Relaxed structures: FeRuRhGe

In FeRuRhGe, every Ru atom was replaced by Pd, Os, Ir or Pt. Each began in the structure of FeRuRhGe, and the atoms and the lattice relaxed within its symmetry.

FeRuRhGe (F-43m), spin-polarized, relaxed in LDA (VASP):
{"group": "F-43m", "cell": {"a": 5.9}, "sites": [["Fe", "4a", 0, 0, 0], ["Ge", "4b", 0, 0, 0.5], ["Rh", "4d", 0.25, 0.25, 0.75], ["Ru", "4c", 0.25, 0.25, 0.25]]}

FeRuRhGe (F-43m), spin-polarized, relaxed in MS-PBEl (VASP):
{"group": "F-43m", "cell": {"a": 5.975}, "sites": [["Fe", "4a", 0, 0, 0], ["Ge", "4b", 0, 0, 0.5], ["Rh", "4d", 0.25, 0.25, 0.75], ["Ru", "4c", 0.25, 0.25, 0.25]]}

FeRuRhGe (F-43m), spin-polarized, relaxed in HISS (our DFT code):
{"group": "F-43m", "cell": {"a": 5.957}, "sites": [["Fe", "4a", 0, 0, 0], ["Ge", "4b", 0, 0, 0.5], ["Rh", "4d", 0.25, 0.25, 0.75], ["Ru", "4c", 0.25, 0.25, 0.25]]}

FePdRhGe (F-43m), spin-polarized, unstable to distortion according to a learned potential, relaxed in r2SCAN (VASP):
{"group": "F-43m", "cell": {"a": 6.06}, "sites": [["Fe", "4a", 0, 0, 0], ["Ge", "4b", 0, 0, 0.5], ["Pd", "4c", 0.25, 0.25, 0.25], ["Rh", "4d", 0.25, 0.25, 0.75]]}

FePdRhGe (F-43m), spin-polarized, unstable to distortion according to a learned potential, relaxed in MS-PBEl (VASP):
{"group": "F-43m", "cell": {"a": 6.038}, "sites": [["Fe", "4a", 0, 0, 0], ["Ge", "4b", 0, 0, 0.5], ["Pd", "4c", 0.25, 0.25, 0.25], ["Rh", "4d", 0.25, 0.25, 0.75]]}

FePdRhGe (F-43m), spin-polarized, unstable to distortion according to a learned potential, relaxed in HSE06 (our DFT code):
{"group": "F-43m", "cell": {"a": 6.065}, "sites": [["Fe", "4a", 0, 0, 0], ["Ge", "4b", 0, 0, 0.5], ["Pd", "4c", 0.25, 0.25, 0.25], ["Rh", "4d", 0.25, 0.25, 0.75]]}

FePdRhGe (F-43m), spin-polarized, unstable to distortion according to a learned potential, relaxed in HISS (our DFT code):
{"group": "F-43m", "cell": {"a": 6.045}, "sites": [["Fe", "4a", 0, 0, 0], ["Ge", "4b", 0, 0, 0.5], ["Pd", "4c", 0.25, 0.25, 0.25], ["Rh", "4d", 0.25, 0.25, 0.75]]}

FeOsRhGe (F-43m), spin-polarized, relaxed in r2SCAN (VASP):
{"group": "F-43m", "cell": {"a": 6.004}, "sites": [["Fe", "4a", 0, 0, 0], ["Ge", "4b", 0, 0, 0.5], ["Os", "4c", 0.25, 0.25, 0.25], ["Rh", "4d", 0.25, 0.25, 0.75]]}

FeOsRhGe (F-43m), spin-polarized, relaxed in MS-PBEl (VASP):
{"group": "F-43m", "cell": {"a": 5.986}, "sites": [["Fe", "4a", 0, 0, 0], ["Ge", "4b", 0, 0, 0.5], ["Os", "4c", 0.25, 0.25, 0.25], ["Rh", "4d", 0.25, 0.25, 0.75]]}

FeOsRhGe (F-43m), spin-polarized, relaxed in HSE06 (our DFT code):
{"group": "F-43m", "cell": {"a": 5.999}, "sites": [["Fe", "4a", 0, 0, 0], ["Ge", "4b", 0, 0, 0.5], ["Os", "4c", 0.25, 0.25, 0.25], ["Rh", "4d", 0.25, 0.25, 0.75]]}

FeOsRhGe (F-43m), spin-polarized, relaxed in HISS (our DFT code):
{"group": "F-43m", "cell": {"a": 5.98}, "sites": [["Fe", "4a", 0, 0, 0], ["Ge", "4b", 0, 0, 0.5], ["Os", "4c", 0.25, 0.25, 0.25], ["Rh", "4d", 0.25, 0.25, 0.75]]}

FeIrRhGe (F-43m), spin-polarized, unstable to distortion according to a learned potential, relaxed in r2SCAN (VASP) (doubtful):
{"group": "F-43m", "cell": {"a": 6.032}, "sites": [["Fe", "4a", 0, 0, 0], ["Ge", "4b", 0, 0, 0.5], ["Ir", "4c", 0.25, 0.25, 0.25], ["Rh", "4d", 0.25, 0.25, 0.75]]}

FeIrRhGe (F-43m), spin-polarized, unstable to distortion according to a learned potential, relaxed in MS-PBEl (VASP):
{"group": "F-43m", "cell": {"a": 6.002}, "sites": [["Fe", "4a", 0, 0, 0], ["Ge", "4b", 0, 0, 0.5], ["Ir", "4c", 0.25, 0.25, 0.25], ["Rh", "4d", 0.25, 0.25, 0.75]]}

FeIrRhGe (F-43m), spin-polarized, unstable to distortion according to a learned potential, relaxed in HSE06 (our DFT code):
{"group": "F-43m", "cell": {"a": 6.021}, "sites": [["Fe", "4a", 0, 0, 0], ["Ge", "4b", 0, 0, 0.5], ["Ir", "4c", 0.25, 0.25, 0.25], ["Rh", "4d", 0.25, 0.25, 0.75]]}

FeIrRhGe (F-43m), spin-polarized, unstable to distortion according to a learned potential, relaxed in HISS (our DFT code):
{"group": "F-43m", "cell": {"a": 6.0}, "sites": [["Fe", "4a", 0, 0, 0], ["Ge", "4b", 0, 0, 0.5], ["Ir", "4c", 0.25, 0.25, 0.25], ["Rh", "4d", 0.25, 0.25, 0.75]]}

FePtRhGe (F-43m), spin-polarized, unstable to distortion according to a learned potential, relaxed in LDA (VASP):
{"group": "F-43m", "cell": {"a": 5.991}, "sites": [["Fe", "4a", 0, 0, 0], ["Ge", "4b", 0, 0, 0.5], ["Pt", "4c", 0.25, 0.25, 0.25], ["Rh", "4d", 0.25, 0.25, 0.75]]}

FePtRhGe (F-43m), spin-polarized, unstable to distortion according to a learned potential, relaxed in r2SCAN (VASP):
{"group": "F-43m", "cell": {"a": 6.086}, "sites": [["Fe", "4a", 0, 0, 0], ["Ge", "4b", 0, 0, 0.5], ["Pt", "4c", 0.25, 0.25, 0.25], ["Rh", "4d", 0.25, 0.25, 0.75]]}

FePtRhGe (F-43m), spin-polarized, unstable to distortion according to a learned potential, relaxed in MS-PBEl (VASP):
{"group": "F-43m", "cell": {"a": 6.057}, "sites": [["Fe", "4a", 0, 0, 0], ["Ge", "4b", 0, 0, 0.5], ["Pt", "4c", 0.25, 0.25, 0.25], ["Rh", "4d", 0.25, 0.25, 0.75]]}

FePtRhGe (F-43m), spin-polarized, unstable to distortion according to a learned potential, relaxed in HSE06 (our DFT code) (doubtful):
{"group": "F-43m", "cell": {"a": 6.087}, "sites": [["Fe", "4a", 0, 0, 0], ["Ge", "4b", 0, 0, 0.5], ["Pt", "4c", 0.25, 0.25, 0.25], ["Rh", "4d", 0.25, 0.25, 0.75]]}

FePtRhGe (F-43m), spin-polarized, unstable to distortion according to a learned potential, relaxed in HISS (our DFT code) (doubtful):
{"group": "F-43m", "cell": {"a": 6.074}, "sites": [["Fe", "4a", 0, 0, 0], ["Ge", "4b", 0, 0, 0.5], ["Pt", "4c", 0.25, 0.25, 0.25], ["Rh", "4d", 0.25, 0.25, 0.75]]}
